Computed properties of Ge2GaSb3Se8 (C222)

Ge2GaSb3Se8 was derived from Ge2BiSb3Te8 (C222; itself made from GeSb2Te4 by substitution) by replacing Te by Se, then replacing Bi by Ga.

Method
We optimised the atoms and lattice with plane-wave PBEsol in GPAW, keeping the symmetry. For comparison we relaxed it with the machine-learned potential MACE-MPA-0.

Computing times, on virtual CPUs of a shared server
Method | k-points | One run
PBEsol (GPAW) | 5×5×4 | 4.4 min on 6 CPUs
MACE-MPA-0 | n/a | under 1 s on 1 CPU
One run is the wall time to compute the 14-atom cell from scratch, at fixed geometry with those k-points, plus any analysis of its bands, orbitals and charges, which differs between methods.

A machine-learned potential finds that this structure, once disturbed, distorts and gains at least 53 meV per atom. The density of states is a broadened average over interpolated bands, and can be 20% or more from the value at the Fermi level itself.

Properties
Property | Method and value
Formation energy (eV/atom) | PBEsol gives −0.190, MACE-MPA-0 gives −0.191
Volume per atom (Å³) | PBEsol gives 24.25, MACE-MPA-0 gives 25.52
Density of states within 0.4 eV of E_F (states/eV per atom) | PBEsol gives 0.34

It has no band gap in PBEsol.

Stability
At 0 K, MACE-MPA-0 finds it unstable, with imaginary vibration at the zone centre (down to 76i cm⁻¹).

Structure
{"space_group": "C222 (No. 21)", "abc_angstrom": [7.859, 10.954, 7.888], "angles": [90, 90, 90], "sites": [["Ge", "2a", 0, 0, 0], ["Ge", "2c", 0, 0.5, 0.5], ["Sb", "4k", 0.25, 0.75, 0.2472], ["Sb", "2d", 0, 0, 0.5], ["Se", "8l", 0.2564, 0.0063, 0.2418], ["Se", "4g", 0, 0.2562, 0], ["Se", "4h", 0, 0.254, 0.5], ["Ga", "2b", 0, 0.5, 0]]}